Computed properties of In4S4SeTe (C2/m)

This crystal was derived from Ga4S4SeTe (C2/m; itself made from Bi2O2Se by substitution) by replacing Ga by In.

We optimised the atoms and lattice with plane-wave PBEsol in GPAW, keeping the symmetry. For comparison we relaxed it with LDA (VASP).

Computing times, on virtual CPUs of a shared Intel Xeon server
Method | k-points | One run
PBEsol (GPAW) | 9×9×4 | 2.2 min on 8 CPUs
LDA (VASP) | 9×9×4 | not given
r2SCAN (VASP) | 9×9×4 | not given
HSE06 (VASP) | 5×5×2 | not given
One run is the wall time to compute the 10-atom cell from scratch, at fixed geometry with those k-points, plus any analysis of its bands, orbitals and charges, which differs between methods.

A machine-learned potential finds that this structure, once disturbed, distorts and gains at least 158 meV per atom. The formation energy's elemental references include the S8 molecule. Optical values are for the mean permittivity over polarisations, from direct transitions, broadened by 0.1 eV or more, and lack excitons, local fields and phonons. They have a k-mesh of their own (12×12×6), which can leave them a few per cent off. Free electrons have Gaussian fillings of 0.2 eV here, and an assumed damping of 0.1 eV. In tests on known metals, the reflectance of orange or red light was typically 5 points off, but up to 30 in coloured ones such as copper and gold. In tests on known crystals, the index and extinction at 193 nm were typically 0.1 off, and at times 0.6. The density of states is a broadened average over interpolated bands, and can be 20% or more from the value at the Fermi level itself.

Monoclinic, C2/m (No. 12), with a = 10.951 Å, b = 4.383 Å, c = 10.855 Å, β = 119.1°
S 4i (0.4027, 0, 0.0948), 4i (0.0944, 0, 0.4072)
In 4i (0.8298, 0, 0.1686), 4i (0.6713, 0, 0.3101)
Se 2a (0, 0, 0)
Te 2d (0, 1/2, 1/2)

Property | PBEsol | LDA
Formation energy (eV/atom) | −0.187 | −0.244
Volume per atom (Å³) | 22.76 | 22.31
Reflectance at 589 nm (%) | 45.3 | n/a
Refractive index at 589 nm | 2.89 | n/a
Extinction coefficient at 193 nm | 1.98 | n/a
Density of states at E_F (states/eV per atom) | 0.41 | 0.42

It has no band gap in PBEsol. mBEEF in the program VASP has no result, as its relaxation didn't settle in 14 steps. MS0 in the program VASP has no result, as its relaxation didn't settle in 14 steps.